Relaxed structures: In15PdSb16

A second Pd atom was put on In sites at different distances from the first, in Pd-doped InSb. All runs used one cell of 32 atoms, in which the atoms and the lattice relaxed.

In15PdSb16 (I-43m), spin-polarized, relaxed in r2SCAN:
{"group": "I-43m", "cell": {"a": 13.027}, "sites": [["In", "6b", 0, 0, 0.5], ["In", "24g", 0.0025, 0.247, 0.753], ["Pd", "2a", 0, 0, 0], ["Sb", "8c", 0.1151, 0.1151, 0.8849], ["Sb", "24g", 0.1255, 0.1255, 0.3738]]}

In15PdSb16 (I-43m), spin-polarized, relaxed in PBEsol:
{"group": "I-43m", "cell": {"a": 12.944}, "sites": [["In", "6b", 0, 0, 0.5], ["In", "24g", 0.0045, 0.2469, 0.7531], ["Pd", "2a", 0, 0, 0], ["Sb", "8c", 0.1141, 0.1141, 0.8859], ["Sb", "24g", 0.1252, 0.1252, 0.3729]]}

In15PdSb16 (I-43m), spin-polarized, relaxed in r2SCAN+rVV10:
{"group": "I-43m", "cell": {"a": 12.957}, "sites": [["In", "6b", 0, 0, 0.5], ["In", "24g", 0.003, 0.2471, 0.7529], ["Pd", "2a", 0, 0, 0], ["Sb", "8c", 0.115, 0.115, 0.885], ["Sb", "24g", 0.1254, 0.1254, 0.3736]]}

In7PdSb8 (Cm), close pair, relaxed in r2SCAN:
{"group": "Cm", "cell": {"a": 12.645, "b": 18.618, "c": 11.163, "beta": 124.47}, "sites": [["In", "2a", 0.0045, 0.5, 0.9994], ["In", "2a", 0.2552, 0, 0.5007], ["In", "4b", 0.1066, 0.1175, 0.7502], ["In", "4b", 0.1387, 0.3743, 0.7501], ["In", "4b", 0.2487, 0.2457, 0.5003], ["In", "4b", 0.3742, 0.3787, 0.2434], ["In", "4b", 0.3808, 0.1214, 0.2568], ["In", "4b", 0.4984, 0.2458, 0.9996], ["Pd", "2a", 0.2403, 0.5, 0.4934], ["Pd", "2a", 0.4974, 0.5, 0.0066], ["Sb", "2a", 0.0116, 0.5, 0.75], ["Sb", "2a", 0.234, 0, 0.2347], ["Sb", "2a", 0.2491, 0.5, 0.2654], ["Sb", "2a", 0.4526, 0.5, 0.7497], ["Sb", "4b", 0.0028, 0.2529, 0.7499], ["Sb", "4b", 0.1218, 0.1212, 0.5051], ["Sb", "4b", 0.142, 0.3789, 0.4994], ["Sb", "4b", 0.2543, 0.25, 0.2499], ["Sb", "4b", 0.3668, 0.1213, 0.995], ["Sb", "4b", 0.3926, 0.3791, 0.0005]]}

In7PdSb8 (Cm), close pair, relaxed in PBEsol:
{"group": "Cm", "cell": {"a": 12.591, "b": 18.483, "c": 11.092, "beta": 124.58}, "sites": [["In", "2a", 0.2463, 0, 0.5024], ["In", "2a", 0.494, 0, 0.9977], ["In", "4b", 0.0023, 0.2547, 0.9997], ["In", "4b", 0.1107, 0.1261, 0.75], ["In", "4b", 0.1451, 0.3837, 0.75], ["In", "4b", 0.2525, 0.2453, 0.5003], ["In", "4b", 0.3685, 0.1209, 0.2412], ["In", "4b", 0.3773, 0.3791, 0.2588], ["Pd", "2a", 0.0086, 0, 0.0079], ["Pd", "2a", 0.2507, 0.5, 0.492], ["Sb", "2a", 0.0022, 0, 0.2359], ["Sb", "2a", 0.0163, 0.5, 0.2641], ["Sb", "2a", 0.2372, 0, 0.75], ["Sb", "2a", 0.2989, 0.5, 0.7499], ["Sb", "4b", 0.1061, 0.1204, 0.0004], ["Sb", "4b", 0.1292, 0.3791, 0.9951], ["Sb", "4b", 0.2466, 0.2473, 0.75], ["Sb", "4b", 0.3557, 0.3796, 0.4996], ["Sb", "4b", 0.384, 0.1209, 0.5048], ["Sb", "4b", 0.495, 0.25, 0.25]]}

In7PdSb8 (started in Cm), close pair, relaxed in r2SCAN+rVV10:
{"group": "Fmm2", "cell": {"a": 18.334, "b": 18.542, "c": 12.537}, "sites": [["In", "8c", 0, 0.117, 0.6454], ["In", "8c", 0, 0.126, 0.11], ["In", "8d", 0.1238, 0, 0.3698], ["In", "16e", 0.1249, 0.2448, 0.3764], ["In", "16e", 0.2464, 0.1211, 0.1224], ["Pd", "8d", 0.1289, 0, 0.8815], ["Sb", "4a", 0, 0, 0.2367], ["Sb", "4a", 0, 0, 0.7995], ["Sb", "8b", 0.25, 0.25, 0.2451], ["Sb", "8c", 0, 0.2469, 0.2469], ["Sb", "8d", 0.2431, 0, 0.7589], ["Sb", "16e", 0.1222, 0.1207, 0.5066], ["Sb", "16e", 0.1255, 0.1216, 0.9816]]}

In7PdSb8 (P-4m2), far pair, relaxed in r2SCAN:
{"group": "P-4m2", "cell": {"a": 9.206, "c": 6.418}, "sites": [["In", "1b", 0.5, 0.5, 0], ["In", "2g", 0, 0.5, 0.9865], ["In", "4i", 0.2439, 0.2439, 0.5], ["Pd", "1a", 0, 0, 0], ["Sb", "4j", 0, 0.2319, 0.7723], ["Sb", "4k", 0.2457, 0.5, 0.2532]]}

In7PdSb8 (started in P-4m2), far pair, relaxed in PBEsol:
{"group": "I-42m", "cell": {"a": 12.934, "c": 12.758}, "sites": [["In", "4c", 0, 0.5, 0], ["In", "8i", 0.2499, 0.2499, 0.9922], ["In", "16j", 0, 0.2441, 0.7498], ["Pd", "2a", 0, 0, 0], ["Pd", "2b", 0, 0, 0.5], ["Sb", "8i", 0.1153, 0.1153, 0.886], ["Sb", "8i", 0.1155, 0.1155, 0.3864], ["Sb", "16j", 0.1273, 0.3726, 0.1264]]}

In7PdSb8 (P-4m2), far pair, relaxed in r2SCAN+rVV10:
{"group": "P-4m2", "cell": {"a": 9.159, "c": 6.38}, "sites": [["In", "1b", 0.5, 0.5, 0], ["In", "2g", 0, 0.5, 0.9859], ["In", "4i", 0.2439, 0.2439, 0.5], ["Pd", "1a", 0, 0, 0], ["Sb", "4j", 0, 0.2319, 0.7721], ["Sb", "4k", 0.2456, 0.5, 0.2532]]}
